Relaxed structures: FeCo

In FeCo, every Fe atom was replaced by Cu or Rh. Each began in the structure of FeCo, and the atoms and the lattice relaxed within its symmetry.

FeCo (Amm2), spin-polarized, relaxed in HSE12 (doubtful):
{"group": "Amm2", "cell": {"a": 4.439, "b": 8.108, "c": 4.27}, "sites": [["Co", "2a", 0, 0, 0.6305], ["Co", "4e", 0.5, 0.1692, 0.8673], ["Fe", "2b", 0.5, 0, 0.3518], ["Fe", "4d", 0, 0.1624, 0.1416]]}

CoCu (Amm2), spin-polarized, relaxed in PBEsol (doubtful):
{"group": "Amm2", "cell": {"a": 4.06, "b": 7.431, "c": 4.32}, "sites": [["Co", "2b", 0.5, 0, 0.6723], ["Co", "4d", 0, 0.1634, 0.8296], ["Cu", "2a", 0, 0, 0.3341], ["Cu", "4e", 0.5, 0.1676, 0.1672]]}

CoCu (Amm2), spin-polarized, relaxed in r2SCAN:
{"group": "Amm2", "cell": {"a": 4.13, "b": 7.589, "c": 4.299}, "sites": [["Co", "2a", 0, 0, 0.3157], ["Co", "4e", 0.5, 0.163, 0.1803], ["Cu", "2b", 0.5, 0, 0.6785], ["Cu", "4d", 0, 0.1667, 0.8226]]}

CoRh (Amm2), spin-polarized, relaxed in PBEsol:
{"group": "Amm2", "cell": {"a": 4.163, "b": 7.758, "c": 4.515}, "sites": [["Co", "2b", 0.5, 0, 0.6747], ["Co", "4d", 0, 0.1622, 0.8309], ["Rh", "2a", 0, 0, 0.3414], ["Rh", "4e", 0.5, 0.1706, 0.1611]]}

CoRh (Amm2), spin-polarized, relaxed in r2SCAN (doubtful):
{"group": "Amm2", "cell": {"a": 4.198, "b": 7.808, "c": 4.607}, "sites": [["Co", "2b", 0.5, 0, 0.6689], ["Co", "4d", 0, 0.1613, 0.8351], ["Rh", "2a", 0, 0, 0.3494], ["Rh", "4e", 0.5, 0.1711, 0.1557]]}

CoRh (Amm2), spin-polarized, relaxed in HSE06 (doubtful):
{"group": "Amm2", "cell": {"a": 4.291, "b": 8.01, "c": 4.644}, "sites": [["Co", "2b", 0.5, 0, 0.6572], ["Co", "4d", 0, 0.1699, 0.8406], ["Rh", "2a", 0, 0, 0.3553], ["Rh", "4e", 0.5, 0.1688, 0.1532]]}

CoRh (Amm2), held on the lattice of FeCo, spin-polarized, relaxed in PBEsol:
{"group": "Amm2", "cell": {"a": 3.887, "b": 7.294, "c": 4.215}, "sites": [["Co", "2b", 0.5, 0, 0.6739], ["Co", "4d", 0, 0.1616, 0.8315], ["Rh", "2a", 0, 0, 0.3472], ["Rh", "4e", 0.5, 0.1712, 0.158]]}

CoRh (Amm2), held on the lattice of FeCo, spin-polarized, relaxed in r2SCAN (doubtful):
{"group": "Amm2", "cell": {"a": 4.162, "b": 7.211, "c": 4.594}, "sites": [["Co", "2b", 0.5, 0, 0.6663], ["Co", "4d", 0, 0.16, 0.8412], ["Rh", "2a", 0, 0, 0.3546], ["Rh", "4e", 0.5, 0.1724, 0.1484]]}

CoRh (Amm2), held on the lattice of FeCo, spin-polarized, relaxed in HSE12 (doubtful):
{"group": "Amm2", "cell": {"a": 4.383, "b": 8.172, "c": 4.257}, "sites": [["Co", "2a", 0, 0, 0.7097], ["Co", "4e", 0.5, 0.1692, 0.7907], ["Rh", "2b", 0.5, 0, 0.2959], ["Rh", "4d", 0, 0.1665, 0.2065]]}
